CdZn3Te2Se2 (Pmm2)

CdZn3Te2Se2 was built from CdZn3Se4 (Pmm2; itself made from ZnSe by substitution) by replacing 50% of the Se by Te in an ordered pattern.

How was it computed?
Structure relaxed by HSE06 in our DFT code. Relaxed separately: r2SCAN (our DFT code) and the machine-learned potential MACE-MPA-0.

Computing times, on virtual CPUs of a shared AMD EPYC server
Method | k-points | One run
HSE06 (our DFT code) | 6×3×5 | 90 s on 4 CPUs
r2SCAN (our DFT code) | 6×3×5 | 77 s on 1 CPU
rSCAN (GPAW) | 6×3×5 | not given
MN15 (VASP) | 4×2×3 | not given
MACE-MPA-0 | n/a | under 1 s on 1 CPU
One run is the wall time to compute the 8-atom cell from scratch, at fixed geometry with those k-points, plus any analysis of its bands, orbitals and charges, which differs between methods.

Spin-orbit coupling is left out of the properties listed below, though the crystal holds Te.

Where are the atoms?
The crystal is orthorhombic (Pmm2). Its primitive cell in extended XYZ format, in Å:
8
Lattice="4.2487 0 0 0 8.5674 0 0 0 6.0247" pbc="T T T"
Zn 0 0 5.909
Zn 2.124 6.506 3.114
Zn 2.124 2.062 3.114
Se 0 2.027 4.464
Se 0 6.54 4.464
Te 2.124 0 1.459
Te 2.124 4.284 1.694
Cd 0 4.284 5.905

What does the calculation predict?
Method | Band gap (eV) | Formation energy (eV/atom) | Volume per atom (Å³) | Bulk modulus (GPa)
HSE06 | 1.59 | −0.702 | 27.41 | n/a
r2SCAN | 1.18 | −0.667 | 27.04 | n/a
MACE-MPA-0 | n/a | −0.571 | 28.24 | 47

In HSE06 the gap is direct. MN15 typically makes a semiconductor's gap 1.1 eV too wide. The hybrid MN15 in the program VASP disagrees on the band gap, giving 2.63 eV. All-electron PBEsol in the program FLEUR disagrees on the band gap, giving 0.56 eV. MS0 in the program VASP has no result, as its relaxation didn't settle in 14 steps.

What is known of its stability?
At 0 K, HSE06 finds no imaginary vibration at the zone centre. Its HSE06 energy of mixing from CdZn3Se4 and CdZn3Te4 in the Pmm2 structure is +19 meV/atom.